Relaxed structures: Cs2TeI6

Shear strain was applied to Cs2TeI6 between [110] and [001]. The strain is the decrease of the right angle between them, in hundredths of a radian. Only the atoms relaxed in the strained cells.

Cs2TeI6 (Fm-3m), +1.2% shear strain between [110] and [001], relaxed in PBEsol (VASP):
{"group": "C2/m", "cell": {"a": 14.137, "b": 8.209, "c": 8.209, "beta": 124.81}, "sites": [["Cs", "4i", 0.25, 0.5, 0.2509], ["I", "4i", 0.2473, 0.5, 0.7485], ["I", "8j", 0.0006, 0.2527, 0.748], ["Te", "2a", 0, 0, 0]]}

Cs2TeI6 (Fm-3m), +2.4% shear strain between [110] and [001], relaxed in PBEsol (VASP):
{"group": "C2/m", "cell": {"a": 14.057, "b": 8.209, "c": 8.209, "beta": 124.35}, "sites": [["Cs", "4i", 0.2499, 0.5, 0.2518], ["I", "4i", 0.2474, 0.5, 0.7498], ["I", "8j", 0.0012, 0.2526, 0.7486], ["Te", "2a", 0, 0, 0]]}

Cs2TeI6 (Fm-3m), +3.6% shear strain between [110] and [001], relaxed in PBEsol (VASP):
{"group": "C2/m", "cell": {"a": 13.977, "b": 8.209, "c": 8.21, "beta": 123.88}, "sites": [["Cs", "4i", 0.2499, 0.5, 0.2526], ["I", "4i", 0.2474, 0.5, 0.7511], ["I", "8j", 0.0018, 0.2526, 0.7491], ["Te", "2a", 0, 0, 0]]}
